Pt3HgO6 (Cmmm)

This crystal was modelled from Pt3ZnO6 (Cmmm) by replacing Zn by Hg.

We optimised the atoms and lattice with plane-wave r2SCAN in VASP, keeping the symmetry. We then ran G0W0@PBEsol (VASP) on the result. For comparison we relaxed it with PBEsol (VASP) and the machine-learned potential MACE-MPA-0.

Computing times, on virtual CPUs of a shared Intel Xeon server
Method | k-points | One run
r2SCAN (VASP) | 5×5×9 | not given
r2SCAN (GPAW) | 5×5×9 | 5 min on 8 CPUs
PBEsol (VASP) | 5×5×9 | not given
rSCAN (VASP) | 5×5×9 | not given
HSE06@PBE (GPAW) | 3×3×5 | 7.2 min on 4 CPUs
G0W0@PBEsol (VASP) | 2×2×4 | not given
MACE-MPA-0 | n/a | under 1 s on 1 CPU
One run is the wall time to compute the 10-atom cell from scratch, at fixed geometry with those k-points, plus any analysis of its bands, orbitals and charges, which differs between methods.

The G0W0@PBEsol gap is rough, as its k-mesh is coarse. Spin-orbit coupling is left out of the properties listed below, though the crystal holds Hg and Pt.

Property | r2SCAN | G0W0@PBEsol | PBEsol | MACE-MPA-0
Band gap (eV) | 0.29 | 0.85 | 0.18 | n/a
Formation energy (eV/atom) | −0.644 | n/a | −0.602 | −0.627
Volume per atom (Å³) | 12.04 | n/a | 11.87 | 12.43
Bulk modulus (GPa) | n/a | n/a | 217 | 178
Shear modulus (GPa) | n/a | n/a | 70 | 60
Debye temperature from elasticity (K) | n/a | n/a | 349 | 327
Highest TO phonon at Γ (cm⁻¹) | n/a | n/a | 677 | 590

The r2SCAN gap is so narrow that the bands may be crossed or inverted.

At 0 K, PBEsol finds no imaginary vibration at the zone centre.

The crystal is orthorhombic (Cmmm). Its primitive cell in fractional coordinates:
a, b, c = 6.348, 6.348, 3.174 Å; α, β, γ = 90°, 90°, 109.75°
O 0.0719 0.3328 0
O 0.9281 0.6672 0
O 0.3328 0.0719 0
O 0.6672 0.9281 0
O 0.6693 0.3307 0.5
O 0.3307 0.6693 0.5
Hg 0.5 0.5 0
Pt 0.5 0 0.5
Pt 0 0 0
Pt 0 0.5 0.5

Hg has 8 O at 2.37 to 2.56 Å.